Hexagonal Al2SbAs from first principles

This crystal was modelled from AlAs (P63/mmc) by making a 1 + 1 superlattice of As and Sb (0001) planes.

Method
r2SCAN: meta-GGA DFT (VASP), gave the structure
PET-OMAD-S: machine-learned potential, relaxed for itself
sX-LDA: hybrid DFT (VASP), relaxed for itself

Computing times, on virtual CPUs of a shared Intel Xeon server
Method | k-points | One run
r2SCAN (VASP) | 12×12×6 | not given
r2SCAN (GPAW) | 12×12×6 | 3.2 min on 2 CPUs
r2SCAN+D3(BJ) (GPAW) | 12×12×6 | 3.6 min on 2 CPUs
OFR2 (VASP) | 12×12×6 | not given
HSE06 (VASP) | 12×12×6 | not given
sX-LDA (VASP) | 12×12×6 | not given
PET-OMAD-S | n/a | under 1 s on 1 CPU
One run is the wall time to compute the 4-atom cell from scratch, at fixed geometry with those k-points, plus any analysis of its bands, orbitals and charges, which differs between methods. HSE06 (VASP) takes its exact exchange from every second k-point along each axis. sX-LDA (VASP) takes its exact exchange from every second k-point along each axis.

r2SCAN: This metal's shear constants change too much with the k-mesh or smearing to give. sX-LDA tends to make a metal's bands too wide and its moments too large, so a GGA is often nearer to measurement. sX-LDA is the LDA with full exact exchange under Thomas-Fermi (exponential) screening. This is VASP's form of it, with one range for all crystals, so its errors needn't be those of other published forms. The density of states is a broadened average over interpolated bands, and can be 20% or more from the value at the Fermi level itself.

Structure
The crystal is hexagonal (P-6m2). Its primitive cell in extended XYZ format, in Å:
4
Lattice="3.8239 0 0 -1.912 3.3116 0 0 0 6.5441" pbc="T T T"
Al 0 0 6.38
Al 0 0 3.436
Sb 1.912 1.104 1.636
As 0 2.208 4.908

Stability
At 0 K, PBEsol in the program VASP finds no imaginary vibration at the zone centre.

Properties
Property | r2SCAN | PET-OMAD-S | sX-LDA
Formation energy (eV/atom) | −0.103 | −0.101 | n/a
Volume per atom (Å³) | 20.72 | 20.47 | 19.70
Bulk modulus (GPa) | 77 | 73 | n/a
Density of states within 0.4 eV of E_F (states/eV per atom) | 0.32 | n/a | 0.31
Shear modulus (GPa) | n/a | 21 | n/a
Debye temperature from elasticity (K) | n/a | 251 | n/a

It has no band gap in r2SCAN. It has none in HSE06 or sX-LDA either. RPA@r2SCAN in the program VASP has no result, as it didn't converge within the allowed steps.